LaLuGa2O6 (R32)

LaLuGa2O6 was built from LaGaO3 (R-3c) by replacing 50% of the La by Lu in an ordered pattern.

How was it computed?
We optimised the atoms and lattice with plane-wave HSE06 in our DFT code, keeping the symmetry. For comparison we relaxed it with r2SCAN (our DFT code) and the machine-learned potential MACE-MPA-0.

Computing times, on virtual CPUs of a shared AMD EPYC server
Method | k-points | One run
HSE06 (our DFT code) | 5×5×5 | 93 s on 2 CPUs
r2SCAN (our DFT code) | 5×5×5 | 44 s on 1 CPU
r2SCAN+D3(BJ)-ATM (our DFT code) | 5×5×5 | 20 s on 1 CPU
DD-r2SCANH (our DFT code) | 3×3×3 | 62 s on 1 CPU
HSE06+BSE (VASP) | 5×5×5 | not given
MACE-MPA-0 | n/a | under 1 s on 1 CPU
One run is the wall time to compute the 10-atom cell from scratch, at fixed geometry with those k-points, plus any analysis of its bands, orbitals and charges, which differs between methods. One run of DD-r2SCANH (our DFT code) leaves out the run for its permittivity. The time of a method with +BSE in its name includes its semilocal bands and screening, but not the run whose gap it borrows.

A machine-learned potential finds that this structure, once disturbed, distorts and gains at least 54 meV per atom.

Where are the atoms?
The crystal is trigonal (R32). Its primitive cell in extended XYZ format, in Å:
10
Lattice="2.7286 1.5754 4.3745 -2.7286 1.5754 4.3745 0 -3.1507 4.3745" pbc="T T T"
O -0.532 1.575 7.655
O 0.379 -1.575 5.468
O -1.098 -1.248 7.655
O 1.175 1.116 5.468
O 1.63 -0.327 7.655
O -1.554 0.459 5.468
Ga 0 0 13.122
Ga 0 0 6.563
Lu 0 0 3.281
La 0 0 9.843

La has 3 O at 2.35 Å; Lu has 3 O at 2.20 Å; Ga has 6 O at 1.96 to 1.99 Å.

What does the calculation predict?
Band gap (eV): HSE06 gives 5.53, r2SCAN gives 4.51
Formation energy (eV/atom): HSE06 gives −2.740, r2SCAN gives −2.903, MACE-MPA-0 gives −2.804
Volume per atom (Å³): HSE06 gives 11.28, r2SCAN gives 11.29, MACE-MPA-0 gives 11.59
Harmonic-mean electron mass (m_e): HSE06 gives 0.414, r2SCAN gives 0.435

In HSE06 the gap is nearly direct. Excitons were added by the Bethe-Salpeter equation (HSE06+BSE, in VASP), on PBEsol bands moved rigidly to the gap of HSE06. The equation's k-mesh and limited bands can put its refractive index 5% off, or 10% near the absorption edge. HSE06's gap is often 1 to 3 eV too narrow in a wide-gap crystal, and about 1 eV in a thin film, which puts the excitons too low by as much, and an index up to 15% too high. In HSE06+BSE, the mean refractive index at 589 nm is 2.17.

What is known of its stability?
At 0 K, PBEsol in our DFT code finds it unstable, with imaginary vibration at the zone centre (down to 137i cm⁻¹).